Relaxed structures: Re

Hydrostatic pressure was applied to Re. The atoms and the lattice relaxed at each pressure.

Re (P63/mmc), relaxed in optB88-vdW (Quantum ESPRESSO):
{"group": "P6_3/mmc", "cell": {"a": 2.774, "c": 4.485}, "sites": [["Re", "2c", "1/3", "2/3", 0.25]]}

Re (P63/mmc), at 2.5 GPa, relaxed in r2SCAN (VASP):
{"group": "P6_3/mmc", "cell": {"a": 2.751, "c": 4.46}, "sites": [["Re", "2c", "1/3", "2/3", 0.25]]}

Re (P63/mmc), at 2.5 GPa, relaxed in optB88-vdW (Quantum ESPRESSO):
{"group": "P6_3/mmc", "cell": {"a": 2.768, "c": 4.475}, "sites": [["Re", "2c", "1/3", "2/3", 0.25]]}

Re (P63/mmc), at 2.5 GPa, relaxed in LDA (SIESTA):
{"group": "P6_3/mmc", "cell": {"a": 2.729, "c": 4.418}, "sites": [["Re", "2c", "1/3", "2/3", 0.25]]}

Re (P63/mmc), at 5 GPa, relaxed in optB88-vdW (Quantum ESPRESSO):
{"group": "P6_3/mmc", "cell": {"a": 2.762, "c": 4.466}, "sites": [["Re", "2c", "1/3", "2/3", 0.25]]}

Re (P63/mmc), at 10 GPa, relaxed in optB88-vdW (Quantum ESPRESSO):
{"group": "P6_3/mmc", "cell": {"a": 2.75, "c": 4.447}, "sites": [["Re", "2c", "1/3", "2/3", 0.25]]}
